Relaxed structures: ZrNiAl

The amount of Au in ZrNiAl was varied, by putting it in place of one Ni atom (6-fold site) in cells of 27 and 18 atoms. In each cell the atoms and the lattice relaxed.

Au substituting for Ni (6-fold site) in ZrNiAl (P-62m), 11.1% Au, relaxed in r2SCAN (VASP):
{"group": "R3m", "cell": {"a": 11.913, "c": 10.655}, "sites": [["Al", "9b", 0.0825, 0.165, 0.3298], ["Al", "9b", 0.0842, 0.1684, 0.6596], ["Al", "9b", 0.0858, 0.1716, 0.0111], ["Au", "3a", 0, 0, 0.8371], ["Ni", "3a", 0, 0, 0.1665], ["Ni", "3a", 0, 0, 0.4975], ["Ni", "18c", 0.0002, 0.3325, 0.6666], ["Zr", "9b", 0.1944, 0.3888, 0.4982], ["Zr", "9b", 0.1956, 0.3911, 0.8342], ["Zr", "9b", 0.1986, 0.3971, 0.1669]]}

Au substituting for Ni (6-fold site) in ZrNiAl (P-62m), 11.1% Au, relaxed in PBEsol (VASP):
{"group": "R3m", "cell": {"a": 11.852, "c": 10.598}, "sites": [["Al", "9b", 0.083, 0.1661, 0.3296], ["Al", "9b", 0.0848, 0.1695, 0.66], ["Al", "9b", 0.0865, 0.1731, 0.011], ["Au", "3a", 0, 0, 0.8374], ["Ni", "3a", 0, 0, 0.1661], ["Ni", "3a", 0, 0, 0.4975], ["Ni", "18c", 0.0009, 0.3342, 0.3332], ["Zr", "9b", 0.1945, 0.389, 0.4982], ["Zr", "9b", 0.1957, 0.3915, 0.8342], ["Zr", "9b", 0.1989, 0.3978, 0.167]]}

Au substituting for Ni (6-fold site) in ZrNiAl (P-62m), 16.7% Au, relaxed in r2SCAN (VASP):
{"group": "P-62m", "cell": {"a": 6.639, "c": 7.681}, "sites": [["Al", "6i", 0, 0.2501, 0.2613], ["Au", "1a", 0, 0, 0], ["Ni", "1b", 0, 0, 0.5], ["Ni", "4h", "1/3", "2/3", 0.2511], ["Zr", "3f", 0, 0.5692, 0], ["Zr", "3g", 0, 0.5865, 0.5]]}

Au substituting for Ni (6-fold site) in ZrNiAl (P-62m), 16.7% Au, relaxed in PBEsol (VASP):
{"group": "P-62m", "cell": {"a": 6.628, "c": 7.587}, "sites": [["Al", "6i", 0, 0.2519, 0.2615], ["Au", "1a", 0, 0, 0], ["Ni", "1b", 0, 0, 0.5], ["Ni", "4h", "1/3", "2/3", 0.2511], ["Zr", "3f", 0, 0.5704, 0], ["Zr", "3g", 0, 0.5876, 0.5]]}
